Computed properties of Y2Pt2In (Immm)

This crystal was derived from Y2Ir2In (Immm) by replacing Ir by Pt.

r2SCAN: meta-GGA DFT (our DFT code), gave the structure
HSE06: hybrid DFT (our DFT code), relaxed for itself

Computing times, on virtual CPUs of a shared AMD EPYC server
Method | k-points | One run
r2SCAN (our DFT code) | 11×11×11 | 2 min on 1 CPU
SCAN+rVV10 (VASP) | 11×11×11 | not given
r2SCAN+D3(BJ) (our DFT code) | 11×11×11 | 65 s on 2 CPUs
HISS (our DFT code) | 9×9×9 | 52 s on 8 CPUs
HSE06 (our DFT code) | 9×9×9 | 40 s on 8 CPUs
One run is the wall time to compute the 5-atom cell from scratch, at fixed geometry with those k-points, plus any analysis of its bands, orbitals and charges, which differs between methods.

The plasma energy is the unscreened one, from the bands' slopes on the Fermi surface, which was sampled on a fine grid of its own, and not on the k-mesh. It is not the plasmon's energy, which is shifted by transitions between bands. Among metals that have been measured, Drude fits to optical data mostly come within 10% of such values for simple and noble metals. They are up to about 40% lower for transition metals and their compounds, and lower still for strongly correlated ones. The mean over directions is a root mean square. Spin-orbit coupling can matter with Pt: in tests on metals with 5d elements, it lowered the plasma energy by 5% typically and 17% at most. The resistivity is only the part that phonons cause in a perfect, ordered crystal, by the Boltzmann equation with harmonic phonons and no thermal expansion. In tests, half of 74 compounds measured 1.1 to 2 times r2SCAN's value, or 1.2 to 2.1 times PBEsol's, in part from their defects. A quarter measured more, carbides often several times as much, and a few about a third less than was computed. Spin-orbit coupling is left out, and can matter with Pt: in tests with Ta, W, Re, Ir and Pt, leaving it out put the resistivity 4 to 36% low. The mean over directions is the inverse of the mean conductivity, and is near a polycrystal's value. HSE06 tends to make a metal's bands too wide and its moments too large, so a GGA is often nearer to measurement.

The crystal is orthorhombic (Immm). Its primitive cell in extended XYZ format, in Å:
5
Lattice="-2.2763 2.9099 4.1448 2.2763 -2.9099 4.1448 2.2763 2.9099 -4.1448" pbc="T T T"
Y 0 0 2.467
Y 0 0 5.823
In 2.276 0 0
Pt 0 1.585 0
Pt 0 4.235 0

Method | Formation energy (eV/atom) | Volume per atom (Å³) | Resistivity from phonons at 300 K (mean over directions), in μΩ cm | Drude plasma energy (mean over directions), in eV
r2SCAN | −1.150 | 21.96 | 29.5 | 4.17
HSE06 | −1.202 | 21.93 | n/a | n/a

It has no band gap in r2SCAN. It has none in HISS or HSE06 either. Local-orbital vdW-DF2 in the program SIESTA disagrees on the volume per atom, giving 24.31 Å³.

At 0 K, r2SCAN finds no imaginary vibration in a supercell of 320 atoms.